Computed properties of Fe5Co2Pt2Mn (P4/mmm)

This crystal was built from Fe5Co2Pt2Ni (P4/mmm; itself made from CoFe by substitution) by replacing Ni by Mn.

Structure relaxed by PBEsol in the program VASP. Relaxed separately: the machine-learned potential PET-OMat-S.

Computing times, on virtual CPUs of a shared Intel Xeon server
Method | k-points | One run
PBEsol (VASP) | 11×11×2 | 2.8 min on 8 CPUs
PET-OMat-S | n/a | under 1 s on 1 CPU
One run is the wall time to compute the 10-atom cell from scratch, at fixed geometry with those k-points, plus any analysis of its bands, orbitals and charges, which differs between methods.

The formation energy's elemental references include antiferromagnetic fcc Mn. The density of states is a broadened average over interpolated bands, and can be 20% or more from the value at the Fermi level itself. Bulk Fe5Co2Pt2Mn was computed with parallel spins. At its relaxed geometry under PBEsol, one antiparallel start ends about 115 meV per magnetic atom higher, and no other order was tried.

Tetragonal, P4/mmm (No. 123), with a = 2.695 Å, c = 16.269 Å
Fe 2g (0, 0, 0.1833), 2g (0, 0, 0.4104), 1a (0, 0, 0)
Co 2h (1/2, 1/2, 0.0883)
Mn 1d (1/2, 1/2, 1/2)
Pt 2h (1/2, 1/2, 0.2982)

Property | Method and value
Formation energy (eV/atom) | PBEsol gives −0.025, PET-OMat-S gives −0.048
Spin moment per atom (μB) | PBEsol gives 1.70
Volume per atom (Å³) | PBEsol gives 11.82, PET-OMat-S gives 12.42
Density of states at E_F (states/eV per atom) | PBEsol gives 0.91

It has no band gap in PBEsol. Local-orbital PBEsol in the program CP2K has no result, as it didn't converge within the allowed steps.

At 0 K, PET-OMat-S finds it unstable against strain.